Trigonal Co3Pd3Sn2 from first principles

Co3Pd3Sn2 was modelled from Co3Au3Sn2 (R3m; itself made from Ni3Sn by substitution) by replacing Au by Pd.

How was it computed?
Structure relaxed by LDA in the program VASP. Relaxed separately: the machine-learned potential MACE-MPA-0.

Computing times, on virtual CPUs of a shared server
Method | k-points | Work | Runs | Total CPU time
LDA (VASP) | 10×10×10 | 5 cells of 8 atoms, relaxed | 42 | 12 h
MACE-MPA-0 | n/a | 5 cells of 8 atoms, relaxed, some with phonons and elastic constants | 175 | 1.7 min
This crystal was computed as one of a series. A total includes any relaxation, mostly from another method's geometry, and further runs for band edges, spin states, other properties or references, whose cells and meshes can differ.

An atom moved by 0.9 Å as the cell relaxed, so its bonds may not be those that it was built with. The cell's proportions changed by 34% as it relaxed. A machine-learned potential finds that this structure, once disturbed, distorts and gains at least 29 meV per atom. The density of states is a broadened average over interpolated bands, and can be 20% or more from the value at the Fermi level itself. The spins were started parallel, and another order may lie lower.

Where are the atoms?
The crystal is trigonal (R3m). Its primitive cell in extended XYZ format, in Å:
8
Lattice="2.146 3.717 0 -2.146 3.717 0 0 -2.478 7.0172" pbc="T T T"
Co 0 0 5.339
Co 0 4.956 4.548
Co 0 2.478 0.604
Sn 0 0 0.093
Sn 0 2.478 3.437
Pd 0 2.478 6.016
Pd 0 4.956 1.719
Pd 0 0 2.804

What does the calculation predict?
Formation energy (eV/atom): LDA gives −0.107, MACE-MPA-0 gives −0.090
Spin moment per atom (μB): LDA gives 0.45
Volume per atom (Å³): LDA gives 13.99, MACE-MPA-0 gives 15.03
Density of states at E_F (states/eV per atom): LDA gives 1.06

It has no band gap in LDA, and the states at the Fermi level are mainly Co d.

What is known of its stability?
At 0 K, MACE-MPA-0 finds almost no stiffness against one strain.